Relaxed structures: Hf2Zr2CN

Films of Hf2Zr2CN with (100) faces were cut to different thicknesses. Each has the bulk's composition, and bare surfaces. Indices refer to the conventional cell of the ordered crystal (Cmmm). The in-plane lattice was held at the bulk's, and all atoms relaxed.

The (100) surface of Hf2Zr2CN (Cmmm), 3.8 Å film, relaxed in r2SCAN:
6
Lattice="7.7068 0 0 0 3.3321 0 0 0 16.0833" pbc="T T F"
Hf 3.853 1.666 6.602
Zr 1.506 0 8.042
C 3.853 0 8.042
Zr 6.201 0 8.042
N 0 1.666 8.042
Hf 3.853 1.666 9.481

The (100) surface of Hf2Zr2CN (Cmmm), 3.8 Å film, relaxed in PBEsol:
6
Lattice="7.6436 0 0 0 3.3031 0 0 0 16.0833" pbc="T T F"
Hf 3.822 1.652 6.603
Zr 1.496 0 8.042
C 3.822 0 8.042
Zr 6.147 0 8.042
N 0 1.652 8.042
Hf 3.822 1.652 9.48

The (100) surface of Hf2Zr2CN (Cmmm), 7.5 Å film, relaxed in r2SCAN:
12
Lattice="7.7068 0 0 0 3.3321 0 0 0 19.8487" pbc="T T F"
Hf 3.853 1.666 6.616
Zr 1.529 0 8.019
C 3.853 0 8.013
Zr 6.178 0 8.019
N 0 1.666 8.028
Hf 3.853 1.666 9.583
Hf 0 1.666 10.266
C 0 0 11.835
Zr 2.324 0 11.829
Zr 5.383 0 11.829
N 3.853 1.666 11.82
Hf 0 1.666 13.233

The (100) surface of Hf2Zr2CN (Cmmm), 7.5 Å film, relaxed in PBEsol:
12
Lattice="7.6436 0 0 0 3.3031 0 0 0 19.8487" pbc="T T F"
Hf 3.822 1.652 6.624
Zr 1.519 0 8.038
C 3.822 0 8.035
Zr 6.124 0 8.038
N 0 1.652 8.027
Hf 3.822 1.652 9.587
Hf 0 1.652 10.261
C 0 0 11.814
Zr 2.303 0 11.81
Zr 5.341 0 11.81
N 3.822 1.652 11.822
Hf 0 1.652 13.225

The (100) surface of Hf2Zr2CN (Cmmm), 11.3 Å film, relaxed in r2SCAN:
18
Lattice="7.7068 0 0 0 3.3321 0 0 0 23.614" pbc="T T F"
Hf 3.853 1.666 6.612
Zr 1.533 0 7.989
C 3.853 0 8.008
Zr 6.174 0 7.989
N 0 1.666 8.021
Hf 3.853 1.666 9.59
Hf 0 1.666 10.267
C 0 0 11.807
Zr 2.286 0 11.807
Zr 5.42 0 11.807
N 3.853 1.666 11.807
Hf 0 1.666 13.347
Hf 3.853 1.666 14.024
Zr 1.533 0 15.625
C 3.853 0 15.606
Zr 6.174 0 15.625
N 0 1.666 15.593
Hf 3.853 1.666 17.002

The (100) surface of Hf2Zr2CN (Cmmm), 11.3 Å film, relaxed in PBEsol:
18
Lattice="7.6436 0 0 0 3.3031 0 0 0 23.614" pbc="T T F"
Hf 3.822 1.652 6.628
Zr 1.523 0 8.02
C 3.822 0 8.042
Zr 6.121 0 8.02
N 0 1.652 8.024
Hf 3.822 1.652 9.601
Hf 0 1.652 10.272
C 0 0 11.807
Zr 2.268 0 11.807
Zr 5.375 0 11.807
N 3.822 1.652 11.807
Hf 0 1.652 13.342
Hf 3.822 1.652 14.013
Zr 1.523 0 15.594
C 3.822 0 15.572
Zr 6.121 0 15.594
N 0 1.652 15.59
Hf 3.822 1.652 16.986

The (100) surface of Hf2Zr2CN (Cmmm), 15.1 Å film, relaxed in r2SCAN:
24
Lattice="7.7068 0 0 0 3.3321 0 0 0 27.3794" pbc="T T F"
Hf 3.853 1.666 6.6
Zr 1.533 0 7.979
C 3.853 0 8
Zr 6.174 0 7.979
N 0 1.666 8.005
Hf 3.853 1.666 9.575
Hf 0 1.666 10.259
C 0 0 11.791
Zr 2.289 0 11.784
Zr 5.418 0 11.784
N 3.853 1.666 11.802
Hf 0 1.666 13.351
Hf 3.853 1.666 14.028
Zr 1.564 0 15.595
C 3.853 0 15.588
Zr 6.143 0 15.595
N 0 1.666 15.578
Hf 3.853 1.666 17.12
Hf 0 1.666 17.804
C 0 0 19.379
Zr 2.321 0 19.401
Zr 5.386 0 19.401
N 3.853 1.666 19.374
Hf 0 1.666 20.779

The (100) surface of Hf2Zr2CN (Cmmm), 15.1 Å film, relaxed in PBEsol:
24
Lattice="7.6436 0 0 0 3.3031 0 0 0 27.3794" pbc="T T F"
Hf 3.822 1.652 6.63
Zr 1.522 0 8.02
C 3.822 0 8.045
Zr 6.122 0 8.02
N 0 1.652 8.018
Hf 3.822 1.652 9.601
Hf 0 1.652 10.271
C 0 0 11.801
Zr 2.271 0 11.798
Zr 5.372 0 11.798
N 3.822 1.652 11.813
Hf 0 1.652 13.351
Hf 3.822 1.652 14.028
Zr 1.551 0 15.581
C 3.822 0 15.578
Zr 6.093 0 15.581
N 0 1.652 15.567
Hf 3.822 1.652 17.108
Hf 0 1.652 17.779
C 0 0 19.335
Zr 2.3 0 19.36
Zr 5.344 0 19.36
N 3.822 1.652 19.361
Hf 0 1.652 20.75
